Crystal record: NpAl2 (P6/mmm)

NpAl2 was built from NpGa2 (P6/mmm) by replacing Ga by Al.

How was it computed?
Structure relaxed by PBEsol in our DFT code. Also run on that structure: the hybrid HSE06 (our DFT code).

Computing times, on virtual CPUs of a shared AMD EPYC server
Method | k-points | One run
PBEsol (our DFT code) | 10×10×14 | 31 s on 1 CPU
r2SCAN-L (VASP) | 10×10×14 | not given
HSE06 (our DFT code) | 10×10×13 | 90 s on 16 CPUs
HSE12s (our DFT code) | 10×10×13 | 2 min on 16 CPUs
One run is the wall time to compute the 3-atom cell from scratch, at fixed geometry with those k-points, plus any analysis of its bands, orbitals and charges, which differs between methods.

A machine-learned potential finds that this structure, once disturbed, distorts and gains at least 13 meV per atom. In compounds of U, Np and Pu the orbital moment opposes the spin and is usually the larger, so a spin moment doesn't compare with a measured moment. Several 5f metals to which DFT gives moments, such as δ-Pu and UAl2, really have no magnetic order. Spin-orbit coupling is strong in a 5f shell, and a method leaves it out unless its name or settings say otherwise. PBEsol: Without a Hubbard U, the 5f levels lie too near the Fermi level, and PBEsol's volumes for magnetic 5f compounds are typically 4 to 5% below the measured ones. HSE06: A partly filled 5f shell can settle in one of several states, which need not be the lowest, nor the same in every cell. HSE06 tends to make a metal's bands too wide and its moments too large, so a GGA is often nearer to measurement. Bulk NpAl2 (NpAl2) was computed with parallel spins. At its relaxed geometry under PBEsol, the lower of two antiparallel starts ends about 15 meV per magnetic atom higher, and no other order was tried. The k-mesh alone can make changes of about 3% in the density of states, so its trend here is hardly resolved.

Where are the atoms?
The crystal is hexagonal (P6/mmm). Its primitive cell in JSON:
{"lattice_angstrom": [[4.7468, 0.0, 0.0], [-2.3734, 4.1108, 0.0], [0.0, 0.0, 2.7896]], "species": ["Al", "Al", "Np"], "fractional": [[0.3333, 0.6667, 0.5], [0.6667, 0.3333, 0.5], [0.0, 0.0, 0.0]]}

What is known of its stability?
At 0 K, PBEsol finds no imaginary vibration at the zone centre, though the machine-learned potential MACE-MPA-0 finds it unstable, with imaginary vibration in a supercell of 48 atoms (down to 73i cm⁻¹).

What does the calculation predict?
Method | Formation energy (eV/atom) | Spin moment per atom (μB) | Volume per atom (Å³) | Bulk modulus (GPa)
PBEsol | 0.007 | 1.19 | 18.14 | 87
HSE06 | n/a | 1.50 | n/a | n/a

It has no band gap in PBEsol, and the states at the Fermi level are mainly Np f. It has none in HSE06 or HSE12s either. The machine-learned potential MACE-MPA-0 disagrees on the bulk modulus, giving 53 GPa. r2SCAN in the program VASP has no result, as it relaxes the crystal to another structure. r2SCAN in our DFT code has no result, as it relaxes the crystal to another structure.

What has been measured?
A sample of this composition has been made, with a cell that fits Fd-3m (Runnalls, 1953).